Crystal record: AlGa3P4S12Se4 (P1)

This crystal was built from AlPS3Se (P1) by replacing 75% of the Al by Ga in an ordered pattern.

r2SCAN: meta-GGA DFT (VASP), gave the structure
HSE06: hybrid DFT (VASP), at the r2SCAN geometry

Computing times, on virtual CPUs of a shared Intel Xeon server
Method | k-points | One run
r2SCAN (VASP) | 3×3×3 | 4.8 min on 12 CPUs
MVS (VASP) | 3×3×3 | 3.9 min on 8 CPUs
HSE06 (VASP) | 2×2×2 | 11 min on 16 CPUs
One run is the wall time to compute the 24-atom cell from scratch, at fixed geometry with those k-points, plus any analysis of its bands, orbitals and charges, which differs between methods.

The formation energy's elemental references include orthorhombic P and the S8 molecule.

The crystal is triclinic (P1). Its primitive cell in POSCAR format:
AlGa3P4S12Se4
1.0
-5.5963 -5.7179 0.0046
-0.0144 -0.24 -8.8949
8.4254 -2.731 4.4583
Ga Al P S Se
3 1 4 12 4
Direct
0.9999 0.9996 0.9989
0.25 0.7488 0.4995
0.5001 0.5005 0.0004
0.7504 0.2511 0.5007
0.617 0.6197 0.7472
0.8667 0.3692 0.2465
0.1173 0.1209 0.7467
0.3669 0.8711 0.247
0.2633 0.6427 0.0307
0.5157 0.3904 0.5309
0.763 0.1425 0.0288
0.0136 0.8929 0.5299
0.3989 0.7434 0.7487
0.6491 0.4937 0.2491
0.8987 0.2452 0.7466
0.1476 0.9935 0.2478
0.7313 0.6117 0.968
0.9785 0.357 0.4658
0.231 0.111 0.9667
0.4806 0.8616 0.4673
0.5966 0.9962 0.2393
0.8464 0.7423 0.7368
0.0963 0.4924 0.2371
0.348 0.2432 0.7381

At 0 K, the machine-learned potential PET-MAD-S 1.6+D3(BJ) finds no imaginary vibration in a supercell of 48 atoms.

Property | r2SCAN | HSE06
Band gap (eV) | 2.44 | 3.15
Formation energy (eV/atom) | −0.529 | n/a
Volume per atom (Å³) | 23.75 | n/a
Harmonic-mean electron mass (m_e) | 0.909 | n/a

In r2SCAN the gap is indirect; the valence edge is mainly Se p and S p; the conduction edge is mainly S p and P s.